KNaSn2Bi2 (P4mm)

This crystal was built from KNaMg2Bi2 (P4mm) by replacing Mg by Sn.

Our DFT code relaxed the cell in r2SCAN, with our DFT code's soft PAW datasets, plane waves to 500 eV, Gaussian smearing of 0.1 eV. A copy was also relaxed with the hybrid HSE06 (our DFT code) and PBEsol (our DFT code).

Computing times, on virtual CPUs of a shared AMD EPYC server
Method | k-points | One run
r2SCAN (our DFT code) | 9×9×5 | 69 s on 1 CPU
PBEsol (our DFT code) | 9×9×5 | 44 s on 1 CPU
r2SCAN+SOC (our DFT code) | 9×9×5 | 78 s on 2 CPUs
HSE06 (our DFT code) | 9×9×5 | 44 s on 12 CPUs
One run is the wall time to compute the 6-atom cell from scratch, at fixed geometry with those k-points, plus any analysis of its bands, orbitals and charges, which differs between methods.

The cell's proportions changed by 25% as it relaxed. A machine-learned potential finds that this structure, once disturbed, distorts and gains at least 52 meV per atom. HSE06 tends to make a metal's bands too wide and its moments too large, so a GGA is often nearer to measurement. The density of states is a broadened average over interpolated bands, and can be 20% or more from the value at the Fermi level itself.

data_KNaSn2Bi2
_symmetry_space_group_name_H-M 'P4mm'
_symmetry_Int_Tables_number 99
_cell_length_a 5.563
_cell_length_b 5.563
_cell_length_c 7.292
_cell_angle_alpha 90
_cell_angle_beta 90
_cell_angle_gamma 90
loop_
_atom_site_label
_atom_site_fract_x
_atom_site_fract_y
_atom_site_fract_z
Na1 0.5 0.5 0.3362
Sn1 0 0.5 0.6401
K1 0 0 0.9676
Bi1 0 0 0.4445
Bi2 0.5 0.5 0.8469

Property | r2SCAN | HSE06 | PBEsol
Formation energy (eV/atom) | −0.164 | −0.136 | −0.158
Volume per atom (Å³) | 37.61 | 37.60 | 36.36
Bulk modulus (GPa) | n/a | 19 | 20
Density of states at E_F (states/eV per atom) | 0.39 | 0.38 | 0.45
Highest phonon at Γ (cm⁻¹) | 138 | 129 | 128

It has no band gap in r2SCAN, and the states at the Fermi level are mainly Sn p and Bi p. It has none in HSE06 either. Local-orbital vdW-DF2 in the program SIESTA disagrees on the volume per atom, giving 41.80 Å³. OFR2 in the program VASP has no result, as it failed a test of convergence.

At 0 K, r2SCAN finds no imaginary vibration at the zone centre, though the machine-learned potential PET-MAD-S 1.6 finds a vibration that is very soft or unstable.